Relaxed structures: ZrNiGe2Si2

In ZrNiGe2Si2, every Ni atom was replaced by Co, Ru, Pd or Pt. Each began in the structure of ZrNiGe2Si2, and the atoms and the lattice relaxed within its symmetry.

ZrPdGe2Si2 (C2), held on the lattice of ZrNiGe2Si2, relaxed in PBEsol:
{"group": "C2", "cell": {"a": 5.045, "b": 8.207, "c": 5.07, "beta": 118.29}, "sites": [["Ge", "2a", 0, 0.1594, 0], ["Ge", "2b", 0, 0.9133, 0.5], ["Pd", "2a", 0, 0.5071, 0], ["Si", "2a", 0, 0.8236, 0], ["Si", "2b", 0, 0.5909, 0.5], ["Zr", "2b", 0, 0.2557, 0.5]]}
